Relaxed structures: MnNi3

In MnNi3, one Ni atom in 24 was replaced by Co or Pd. All runs used one cell of 32 atoms, in which the atoms and the lattice relaxed.

Co substituting for Ni in MnNi3 (Pm-3m), 1 in 24, spin-polarized, relaxed in PBEsol:
{"group": "P4/mmm", "cell": {"a": 6.996, "c": 7.023}, "sites": [["Co", "1a", 0, 0, 0], ["Mn", "4j", 0.2484, 0.2484, 0], ["Mn", "4k", 0.2502, 0.2502, 0.5], ["Ni", "1b", 0, 0, 0.5], ["Ni", "1c", 0.5, 0.5, 0], ["Ni", "1d", 0.5, 0.5, 0.5], ["Ni", "2e", 0, 0.5, 0.5], ["Ni", "2f", 0, 0.5, 0], ["Ni", "8s", 0, 0.2501, 0.2499], ["Ni", "8t", 0.2499, 0.5, 0.2496]]}

Pd substituting for Ni in MnNi3 (Pm-3m), 1 in 24, spin-polarized, relaxed in PBEsol:
{"group": "P4/mmm", "cell": {"a": 7.047, "c": 7.04}, "sites": [["Mn", "4j", 0.2549, 0.2549, 0], ["Mn", "4k", 0.2504, 0.2504, 0.5], ["Ni", "1b", 0, 0, 0.5], ["Ni", "1c", 0.5, 0.5, 0], ["Ni", "1d", 0.5, 0.5, 0.5], ["Ni", "2e", 0, 0.5, 0.5], ["Ni", "2f", 0, 0.5, 0], ["Ni", "8s", 0, 0.254, 0.2545], ["Ni", "8t", 0.2507, 0.5, 0.2513], ["Pd", "1a", 0, 0, 0]]}
